Relaxed structures: P2Te3

Biaxial strain was applied to P2Te3 in the (100) plane. Positive strain is tensile. The atoms and the rest of the lattice relaxed, so that the only stress is the imposed one.

P2Te3 (Pnma), relaxed in PBE+D3(BJ) (GPAW):
{"group": "Pnma", "cell": {"a": 10.29, "b": 3.838, "c": 12.937}, "sites": [["P", "4c", 0.0453, 0.25, 0.2701], ["P", "4c", 0.1548, 0.75, 0.0313], ["Te", "4c", 0.0717, 0.25, 0.8875], ["Te", "4c", 0.0872, 0.75, 0.4036], ["Te", "4c", 0.2469, 0.75, 0.6635]]}

P2Te3 (Pnma), -1% biaxial strain in the (100) plane, relaxed in PBE+D3(BJ) (GPAW):
{"group": "Pnma", "cell": {"a": 10.36, "b": 3.8, "c": 12.8}, "sites": [["P", "4c", 0.0482, 0.25, 0.2716], ["P", "4c", 0.1543, 0.75, 0.0308], ["Te", "4c", 0.0701, 0.25, 0.8857], ["Te", "4c", 0.0908, 0.75, 0.4066], ["Te", "4c", 0.2458, 0.75, 0.6639]]}

P2Te3 (Pnma), -2% biaxial strain in the (100) plane, relaxed in PBE+D3(BJ) (GPAW):
{"group": "Pnma", "cell": {"a": 10.447, "b": 3.762, "c": 12.671}, "sites": [["P", "4c", 0.0507, 0.25, 0.2735], ["P", "4c", 0.1535, 0.75, 0.0306], ["Te", "4c", 0.0687, 0.25, 0.8838], ["Te", "4c", 0.0949, 0.75, 0.4096], ["Te", "4c", 0.2455, 0.75, 0.6645]]}

P2Te3 (Pnma), -3% biaxial strain in the (100) plane, relaxed in PBE+D3(BJ) (GPAW):
{"group": "Pnma", "cell": {"a": 10.552, "b": 3.723, "c": 12.541}, "sites": [["P", "4c", 0.0526, 0.25, 0.2757], ["P", "4c", 0.1524, 0.75, 0.0305], ["Te", "4c", 0.0673, 0.25, 0.882], ["Te", "4c", 0.0991, 0.75, 0.4128], ["Te", "4c", 0.2461, 0.75, 0.6653]]}

P2Te3 (Pnma), -3% biaxial strain in the (100) plane, other dimensions held, relaxed in PBE+D3(BJ) (GPAW):
{"group": "Pnma", "cell": {"a": 10.289, "b": 3.723, "c": 12.541}, "sites": [["P", "4c", 0.0513, 0.25, 0.2724], ["P", "4c", 0.1563, 0.75, 0.0297], ["Te", "4c", 0.0691, 0.25, 0.8829], ["Te", "4c", 0.0947, 0.75, 0.4107], ["Te", "4c", 0.2407, 0.75, 0.6643]]}
